Triclinic HfSnPtSeS5 from first principles

This crystal was built from HfSnPtS6 (P312; itself made from SnS2 by substitution) by replacing 16.7% of the S by Se in an ordered pattern.

The geometry is from r2SCAN+rVV10 (our DFT code, 500 eV cutoff). Single-point runs followed with the hybrid HSE06 (our DFT code). Values from rVV10 (our DFT code) follow a separate relaxation.

Computing times, on virtual CPUs of a shared AMD EPYC server
Method | k-points | One run
r2SCAN+rVV10 (our DFT code) | 5×5×4 | 2.6 min on 1 CPU
rVV10 (our DFT code) | 5×5×4 | 2 min on 1 CPU
r2SCAN (VASP) | 5×5×4 | not given
HSE06 (our DFT code) | 3×3×2 | 64 s on 1 CPU
One run is the wall time to compute the 9-atom cell from scratch, at fixed geometry with those k-points, plus any analysis of its bands, orbitals and charges, which differs between methods.

Spin-orbit coupling is left out of the properties listed below, though the crystal holds Pt. The formation energy's elemental references include the S8 molecule.

The crystal is triclinic (P1). Its primitive cell in fractional coordinates:
a, b, c = 6.241, 6.31, 6.037 Å; α, β, γ = 88.69°, 91.51°, 120.79°
Se 0.9776 0.3223 0.253
S 0.3461 0.3446 0.7539
S 0.6769 0.6488 0.2265
S 0.9738 0.6431 0.7656
S 0.3524 0.0179 0.2387
S 0.6594 0.0223 0.7748
Sn 0.3365 0.6685 0.0065
Hf 0.0196 0.0009 0.9817
Pt 0.6576 0.3317 0.9994

At 0 K, r2SCAN+rVV10 finds no imaginary vibration at the zone centre.

Property | Method and value
Band gap (eV) | r2SCAN+rVV10 gives 1.51, HSE06 gives 2.05, rVV10 gives 0.84
Formation energy (eV/atom) | r2SCAN+rVV10 gives −0.900, rVV10 gives −0.785
Volume per atom (Å³) | r2SCAN+rVV10 gives 22.68, rVV10 gives 23.10
Bulk modulus (GPa) | rVV10 gives 35
Harmonic-mean electron mass (m_e) | rVV10 gives 0.623
Harmonic-mean hole mass (m_e) | rVV10 gives 0.65

In r2SCAN+rVV10 the gap is nearly direct; the valence edge is mainly S p and Se p. BEEF-vdW in the program VASP disagrees on the harmonic-mean electron mass, giving 1.177 m_e.